Monoclinic Pt7Ni from first principles

The starting structure is that of Pt (Fm-3m), with 1/8 of the Pt replaced by Ni in one ordered arrangement.

Structure relaxed by PBEsol in the program VASP. Relaxed separately: the machine-learned potential MACE-MPA-0.

Computing times, on virtual CPUs of a shared server
Method | k-points | One run
PBEsol (VASP) | 9×14×5 | 5 min on 16 CPUs
MACE-MPA-0 | n/a | under 1 s on 1 CPU
One run is the wall time to compute the 8-atom cell from scratch, at fixed geometry with those k-points, plus any analysis of its bands, orbitals and charges, which differs between methods.

The density of states is a broadened average over interpolated bands, and can be 20% or more from the value at the Fermi level itself. The spins were started parallel, and another order may lie lower.

Formation energy (eV/atom): PBEsol gives −0.020, MACE-MPA-0 gives −0.025
Spin moment per atom (μB): PBEsol gives 0.19
Volume per atom (Å³): PBEsol gives 14.54, MACE-MPA-0 gives 15.22
Bulk modulus (GPa): MACE-MPA-0 gives 247
Density of states at E_F (states/eV per atom): PBEsol gives 1.70

It has no band gap in PBEsol, and the states at the Fermi level are mainly Pt d and Ni d.

At 0 K, MACE-MPA-0 finds no imaginary vibration in a supercell of 64 atoms.

The crystal is monoclinic, P2/m (No. 10), with a = 4.738 Å, b = 2.745 Å, c = 9.087 Å, β = 100.1°. Its sites are Ni 1f (0, 1/2, 1/2); Pt 1a (0, 0, 0), 2n (0.251, 1/2, 0.255), 1g (1/2, 0, 1/2), 2m (0.242, 0, 0.739), 1e (1/2, 1/2, 0).